Relaxed structures: V2N3

In V2N3, every V atom was replaced by Fe, Co, Nb or Ta. Each began in the structure of V2N3, and the atoms and the lattice relaxed within its symmetry.

Co2N3 (P-3m1), spin-polarized, unstable to distortion according to a learned potential, relaxed in PBEsol:
{"group": "P-3m1", "cell": {"a": 2.748, "c": 6.162}, "sites": [["Co", "2d", "1/3", "2/3", 0.6851], ["N", "1b", 0, 0, 0.5], ["N", "2c", 0, 0, 0.097]]}

Ta2N3 (P-3m1), relaxed in PBEsol:
{"group": "P-3m1", "cell": {"a": 2.995, "c": 6.585}, "sites": [["N", "1b", 0, 0, 0.5], ["N", "2c", 0, 0, 0.106], ["Ta", "2d", "1/3", "2/3", 0.7033]]}

Ta2N3 (P-3m1), held on the lattice of V2N3, relaxed in PBEsol:
{"group": "P-3m1", "cell": {"a": 2.78, "c": 6.196}, "sites": [["N", "1b", 0, 0, 0.5], ["N", "2c", 0, 0, 0.1051], ["Ta", "2d", "1/3", "2/3", 0.702]]}
